Relaxed structures: Pd2CuIn

In Pd2CuIn, every Pd atom was replaced by Ni or Sn. Each began in the structure of Pd2CuIn, and the atoms and the lattice relaxed within its symmetry.

Pd2CuIn (P4/mmm), relaxed in OFR2 (VASP):
{"group": "P4/mmm", "cell": {"a": 4.026, "c": 3.703}, "sites": [["Cu", "1a", 0, 0, 0], ["In", "1c", 0.5, 0.5, 0], ["Pd", "2e", 0, 0.5, 0.5]]}

Pd2CuIn (P4/mmm), relaxed in BLYP (SIESTA):
{"group": "P4/mmm", "cell": {"a": 4.188, "c": 3.86}, "sites": [["Cu", "1a", 0, 0, 0], ["In", "1c", 0.5, 0.5, 0], ["Pd", "2e", 0, 0.5, 0.5]]}

Ni2CuIn (P4/mmm), relaxed in OFR2 (VASP):
{"group": "P4/mmm", "cell": {"a": 3.797, "c": 3.543}, "sites": [["Cu", "1a", 0, 0, 0], ["In", "1c", 0.5, 0.5, 0], ["Ni", "2e", 0, 0.5, 0.5]]}

Ni2CuIn (P4/mmm), relaxed in BLYP (SIESTA):
{"group": "P4/mmm", "cell": {"a": 3.945, "c": 3.649}, "sites": [["Cu", "1a", 0, 0, 0], ["In", "1c", 0.5, 0.5, 0], ["Ni", "2e", 0, 0.5, 0.5]]}

Sn2CuIn (P4/mmm), unstable to distortion according to a learned potential, relaxed in r2SCAN (VASP):
{"group": "P4/mmm", "cell": {"a": 4.574, "c": 4.337}, "sites": [["Cu", "1a", 0, 0, 0], ["In", "1c", 0.5, 0.5, 0], ["Sn", "2e", 0, 0.5, 0.5]]}

Sn2CuIn (P4/mmm), unstable to distortion according to a learned potential, relaxed in PBEsol (VASP):
{"group": "P4/mmm", "cell": {"a": 4.472, "c": 4.43}, "sites": [["Cu", "1a", 0, 0, 0], ["In", "1c", 0.5, 0.5, 0], ["Sn", "2e", 0, 0.5, 0.5]]}

Sn2CuIn (P4/mmm), unstable to distortion according to a learned potential, relaxed in OFR2 (VASP):
{"group": "P4/mmm", "cell": {"a": 4.544, "c": 4.277}, "sites": [["Cu", "1a", 0, 0, 0], ["In", "1c", 0.5, 0.5, 0], ["Sn", "2e", 0, 0.5, 0.5]]}

Sn2CuIn (P4/mmm), unstable to distortion according to a learned potential, relaxed in BLYP (SIESTA):
{"group": "P4/mmm", "cell": {"a": 4.684, "c": 4.754}, "sites": [["Cu", "1a", 0, 0, 0], ["In", "1c", 0.5, 0.5, 0], ["Sn", "2e", 0, 0.5, 0.5]]}

Ni2CuIn (P4/mmm), held on the lattice of Pd2CuIn, spin-polarized, relaxed in r2SCAN (VASP):
{"group": "P4/mmm", "cell": {"a": 4.062, "c": 3.711}, "sites": [["Cu", "1a", 0, 0, 0], ["In", "1c", 0.5, 0.5, 0], ["Ni", "2e", 0, 0.5, 0.5]]}

Ni2CuIn (P4/mmm), held on the lattice of Pd2CuIn, spin-polarized, relaxed in PBEsol (VASP):
{"group": "P4/mmm", "cell": {"a": 4.025, "c": 3.695}, "sites": [["Cu", "1a", 0, 0, 0], ["In", "1c", 0.5, 0.5, 0], ["Ni", "2e", 0, 0.5, 0.5]]}

Ni2CuIn (P4/mmm), held on the lattice of Pd2CuIn, spin-polarized, relaxed in OFR2 (VASP):
{"group": "P4/mmm", "cell": {"a": 4.027, "c": 3.702}, "sites": [["Cu", "1a", 0, 0, 0], ["In", "1c", 0.5, 0.5, 0], ["Ni", "2e", 0, 0.5, 0.5]]}

Ni2CuIn (P4/mmm), held on the lattice of Pd2CuIn, spin-polarized, relaxed in BLYP (SIESTA):
{"group": "P4/mmm", "cell": {"a": 4.187, "c": 3.86}, "sites": [["Cu", "1a", 0, 0, 0], ["In", "1c", 0.5, 0.5, 0], ["Ni", "2e", 0, 0.5, 0.5]]}
